Crystal record: NiAg (P-6m2)

NiAg was modelled from AuAg (P-6m2) by replacing Au by Ni.

Method
We optimised the atoms and lattice with plane-wave LDA in GPAW, keeping the symmetry. For comparison we relaxed it with the machine-learned potential PET-OMat-S, r2SCAN (VASP) and PBE (VASP).

Computing times, on virtual CPUs of a shared server
Method | k-points | One run
LDA (GPAW) | 16×16×8 | 46 s on 2 CPUs
PBE (VASP) | 16×16×8 | not given
r2SCAN (VASP) | 16×16×8 | not given
PET-OMat-S | n/a | under 1 s on 1 CPU
One run is the wall time to compute the 2-atom cell from scratch, at fixed geometry with those k-points, plus any analysis of its bands, orbitals and charges, which differs between methods.

The density of states is a broadened average over interpolated bands, and can be 20% or more from the value at the Fermi level itself. The properties listed below are for a state with no moment on Ni. The Fermi velocity is from interpolated bands, which at times puts it 10 to 20% too low.

Structure
The crystal is hexagonal (P-6m2). Its primitive cell in fractional coordinates:
a, b, c = 2.653, 2.653, 4.302 Å; α, β, γ = 90°, 90°, 120°
Ag 0 0 0.5
Ni 0.6667 0.3333 0

Stability
At 0 K, LDA finds no imaginary vibration at the zone centre. In LDA it is unstable against its elements.

Properties
Property | Method and value
Formation energy (eV/atom) | LDA gives 0.295, PET-OMat-S gives 0.283, r2SCAN gives 0.346, PBE gives 0.283
Volume per atom (Å³) | LDA gives 13.11, PET-OMat-S gives 14.26, r2SCAN gives 13.92, PBE gives 14.38
Bulk modulus (GPa) | PET-OMat-S gives 129
Density of states at E_F (states/eV per atom) | LDA gives 0.88, r2SCAN gives 0.89, PBE gives 0.99
Shear modulus (GPa) | PET-OMat-S gives 51
Debye temperature from elasticity (K) | PET-OMat-S gives 315
Highest phonon at Γ (cm⁻¹) | LDA gives 255, PET-OMat-S gives 228
Mean Fermi velocity (10⁵ m/s) | LDA gives 3.5, r2SCAN gives 3.4, PBE gives 3.1

It has no band gap in LDA, and the states at the Fermi level are mainly Ni d.